Relaxed structures: CuCd2GaTe4

In CuCd2GaTe4, a fraction x of the Te atoms was replaced by S. Every composition used one cell of 8 atoms with 4 of these sites, and the atoms and the lattice relaxed.

CuCd2GaTe4 (I-42m), relaxed in HSE06 (VASP):
{"group": "I-42m", "cell": {"a": 6.284, "c": 12.695}, "sites": [["Cd", "4d", 0, 0.5, 0.25], ["Cu", "2a", 0, 0, 0], ["Ga", "2b", 0, 0, 0.5], ["Te", "8i", 0.2488, 0.2488, 0.8871]]}

CuCd2GaTe4 (I-42m), relaxed in PBEsol (VASP):
{"group": "I-42m", "cell": {"a": 6.204, "c": 12.624}, "sites": [["Cd", "4d", 0, 0.5, 0.25], ["Cu", "2a", 0, 0, 0], ["Ga", "2b", 0, 0, 0.5], ["Te", "8i", 0.2443, 0.2443, 0.8874]]}

CuCd2GaTe3S (Cm), relaxed in PBEsol (VASP):
{"group": "Cm", "cell": {"a": 8.485, "b": 8.583, "c": 7.421, "beta": 124.4}, "sites": [["Cd", "4b", 0.4891, 0.2314, 0.4834], ["Cu", "2a", 0.0376, 0, 0.022], ["Ga", "2a", 0.485, 0, 0.0077], ["S", "2a", 0.3619, 0, 0.2223], ["Te", "2a", 0.3655, 0.5, 0.2261], ["Te", "4b", 0.3859, 0.2584, 0.7775]]}

CuCd2GaTe3S (Cm), relaxed in r2SCAN (VASP):
{"group": "Cm", "cell": {"a": 8.564, "b": 8.659, "c": 7.484, "beta": 124.48}, "sites": [["Cd", "4b", 0.0108, 0.2688, 0.5164], ["Cu", "2a", 0.4633, 0.5, 0.9789], ["Ga", "2a", 0.0146, 0.5, 0.9919], ["S", "2a", 0.1365, 0.5, 0.779], ["Te", "2a", 0.1367, 0, 0.7731], ["Te", "4b", 0.1137, 0.2439, 0.2221]]}

CuCd2GaTe2S2 (C2), relaxed in PBEsol (VASP):
{"group": "C2", "cell": {"a": 13.205, "b": 5.878, "c": 5.831, "beta": 115.64}, "sites": [["Cd", "4c", 0.2494, 0.4952, 0.2877], ["Cu", "2a", 0, 0.0503, 0], ["Ga", "2b", 0, 0.4638, 0.5], ["S", "4c", 0.109, 0.2449, 0.3606], ["Te", "4c", 0.1121, 0.7528, 0.8691]]}

CuCd2GaTe2S2 (C2), relaxed in r2SCAN (VASP):
{"group": "C2", "cell": {"a": 13.31, "b": 5.931, "c": 5.879, "beta": 115.66}, "sites": [["Cd", "4c", 0.2494, 0.4956, 0.288], ["Cu", "2a", 0, 0.0491, 0], ["Ga", "2b", 0, 0.4642, 0.5], ["S", "4c", 0.1084, 0.2473, 0.3623], ["Te", "4c", 0.1124, 0.7504, 0.8669]]}

CuCd2GaTeS3 (Cm), relaxed in PBEsol (VASP):
{"group": "Cm", "cell": {"a": 8.124, "b": 7.96, "c": 7.046, "beta": 124.83}, "sites": [["Cd", "4b", 0.0068, 0.2685, 0.5185], ["Cu", "2a", 0.0122, 0, 0.9769], ["Ga", "2a", 0.4796, 0, 0.994], ["S", "2a", 0.3536, 0, 0.2143], ["S", "4b", 0.3865, 0.2479, 0.7785], ["Te", "2a", 0.3679, 0.5, 0.2209]]}

CuCd2GaTeS3 (Cm), relaxed in r2SCAN (VASP):
{"group": "Cm", "cell": {"a": 8.188, "b": 8.044, "c": 7.092, "beta": 124.86}, "sites": [["Cd", "4b", 0.0069, 0.2686, 0.5181], ["Cu", "2a", 0.012, 0, 0.9777], ["Ga", "2a", 0.4796, 0, 0.9934], ["S", "2a", 0.3555, 0, 0.2135], ["S", "4b", 0.3867, 0.2451, 0.7788], ["Te", "2a", 0.3659, 0.5, 0.2216]]}

CuCd2GaS4 (I-42m), relaxed in PBEsol (VASP):
{"group": "I-42m", "cell": {"a": 5.514, "c": 11.248}, "sites": [["Cd", "4d", 0, 0.5, 0.25], ["Cu", "2a", 0, 0, 0], ["Ga", "2b", 0, 0, 0.5], ["S", "8i", 0.25, 0.25, 0.391]]}
